Relaxed structures: LaZnGa

The crystal structure of LaZnGa was changed from Imm2 to Imma, C2/m or Ima2. The composition was held, and the atoms and the lattice relaxed within each structure's symmetry.

LaZnGa (Imm2), relaxed in r2SCAN:
{"group": "Imm2", "cell": {"a": 4.626, "b": 7.686, "c": 7.595}, "sites": [["Ga", "4d", 0, 0.3023, 0.701], ["La", "2a", 0, 0, 0.0076], ["La", "2b", 0, 0.5, 0.0757], ["Zn", "4d", 0, 0.1887, 0.3762]]}

LaZnGa (Imm2), relaxed in PBEsol:
{"group": "Imm2", "cell": {"a": 4.572, "b": 7.566, "c": 7.492}, "sites": [["Ga", "4d", 0, 0.1946, 0.7013], ["La", "2a", 0, 0, 0.0817], ["La", "2b", 0, 0.5, 0.0015], ["Zn", "4d", 0, 0.3129, 0.376]]}

LaZnGa (Imm2), relaxed in r2SCAN+SOC:
{"group": "Imm2", "cell": {"a": 4.624, "b": 7.685, "c": 7.593}, "sites": [["Ga", "4d", 0, 0.3023, 0.7011], ["La", "2a", 0, 0, 0.0074], ["La", "2b", 0, 0.5, 0.0758], ["Zn", "4d", 0, 0.1887, 0.3762]]}

LaZnGa (Imma), relaxed in PBEsol:
{"group": "Imma", "cell": {"a": 5.441, "b": 5.712, "c": 7.879}, "sites": [["Ga", "4a", 0, 0, 0], ["La", "4e", 0, 0.25, 0.3652], ["Zn", "4d", 0.25, 0.25, 0.75]]}

LaZnGa (C2/m), relaxed in PBEsol:
{"group": "C2/m", "cell": {"a": 10.539, "b": 4.581, "c": 7.506, "beta": 134.25}, "sites": [["Ga", "4i", 0.0566, 0, 0.3943], ["La", "4i", 0.2477, 0, 0.2095], ["Zn", "4i", 0.0598, 0.5, 0.2232]]}

LaZnGa (Ima2), relaxed in PBEsol:
{"group": "Ima2", "cell": {"a": 4.587, "b": 7.496, "c": 7.552}, "sites": [["Ga", "4b", 0.25, 0.5904, 0.6949], ["La", "4b", 0.25, 0.2094, 0.5016], ["Zn", "4b", 0.25, 0.5836, 0.3131]]}

LaZnGa (Ima2), relaxed in r2SCAN+SOC:
{"group": "Ima2", "cell": {"a": 4.637, "b": 7.588, "c": 7.681}, "sites": [["Ga", "4b", 0.25, 0.09, 0.6978], ["La", "4b", 0.25, 0.7154, 0.5018], ["Zn", "4b", 0.25, 0.0837, 0.31]]}
